Crystal record: Mg2Cd2S3Se (R-3m)

This crystal was derived from Pb2Sn2S3Se (R-3m; itself made from Pb4S3Se by substitution) by replacing Pb by Mg, then replacing Sn by Mn, then replacing Mn by Cd.

How was it computed?
VASP relaxed the cell in PBEsol, with PBE PAW potentials (Mg, S, Se, Cd), a 500 eV cutoff, Gaussian smearing of 0.1 eV. That geometry also served for the hybrid HSE06 (VASP) and r2SCAN (GPAW). A copy was also relaxed with the machine-learned potential SevenNet-0.

Computing times, on virtual CPUs of a shared AMD EPYC server
Method | k-points | One run
PBEsol (VASP) | 9×5×3 | not given
r2SCAN (GPAW) | 9×5×3 | 19 min on 8 CPUs
HLE17 (VASP) | 9×5×3 | not given
revPBE0 (VASP) | 5×3×2 | not given
HSE06 (VASP) | 5×3×2 | not given
SevenNet-0 | n/a | under 1 s on 1 CPU
One run is the wall time to compute the 16-atom cell from scratch, at fixed geometry with those k-points, plus any analysis of its bands, orbitals and charges, which differs between methods.

The formation energy's elemental references include the S8 molecule.

What does the calculation predict?
Property | Method and value
Band gap (eV) | PBEsol gives 0.32, HSE06 gives 1.29, r2SCAN gives 0.91
Formation energy (eV/atom) | PBEsol gives −0.970, SevenNet-0 gives −0.928
Volume per atom (Å³) | PBEsol gives 19.27, SevenNet-0 gives 19.97
Bulk modulus (GPa) | SevenNet-0 gives 69
Harmonic-mean hole mass (m_e) | PBEsol gives 0.40

In PBEsol the valence edge is mainly Se p; the conduction edge is mainly Cd s. revPBE0 typically makes a semiconductor's gap 0.6 eV too wide. The hybrid revPBE0 in the program VASP disagrees on the band gap, giving 2.03 eV.

What is known of its stability?
At 0 K, SevenNet-0 finds no imaginary vibration in a supercell of 64 atoms.

Where are the atoms?
The crystal is trigonal, R-3m (No. 166, hexagonal axes), with a = 3.787 Å, c = 37.245 Å. Its sites are S 6c (0, 0, 0.2449), 3b (0, 0, 1/2); Se 3a (0, 0, 0); Cd 6c (0, 0, 0.3791); Mg 6c (0, 0, 0.1273). Mg has 6 S at 2.62 to 2.63 Å; Cd has 3 S at 2.70 and 3 Se at 2.77 Å.